Orthorhombic Ga3SbN4 from first principles

Ga3SbN4 was modelled from Ga3AlN4 (Amm2; itself made from GaN by substitution) by replacing Al by Sb.

Structure relaxed by PBEsol in the program VASP. Relaxed separately: the machine-learned potential MACE-MPA-0.

Computing times, on virtual CPUs of a shared server
Method | k-points | Work | Runs | Total CPU time
PBEsol (VASP) | 12×7×7 | 5 cells of 8 atoms, relaxed | 37 | 60 min
revTPSS (VASP) | 12×7×7 | 5 cells of 8 atoms, fixed geometry | 23 | 79 min
MACE-MPA-0 | n/a | 5 cells of 8 atoms, relaxed, some with phonons | 74 | 0.4 min
This crystal was computed as one of a series. A total includes any relaxation, mostly from another method's geometry, and further runs for band edges, spin states, other properties or references, whose cells and meshes can differ.

A machine-learned potential finds that this structure, once disturbed, distorts and gains at least 11 meV per atom. The density of states is a broadened average over interpolated bands, and can be 20% or more from the value at the Fermi level itself.

Property | PBEsol | MACE-MPA-0
Formation energy (eV/atom) | −0.098 | −0.029
Volume per atom (Å³) | 12.76 | 13.68
Density of states at E_F (states/eV per atom) | 0.23 | n/a

It has no band gap in PBEsol.

At 0 K, MACE-MPA-0 finds it unstable against strain.

The crystal is orthorhombic, Amm2 (No. 38), with a = 3.180 Å, b = 6.963 Å, c = 9.221 Å. Its sites are N 2b (1/2, 0, 0.863), 4d (0, 0.210, 0.128), 2b (1/2, 0, 0.365); Sb 2a (0, 0, 0.528); Ga 2a (0, 0, 0.992), 4e (1/2, 0.241, 0.248).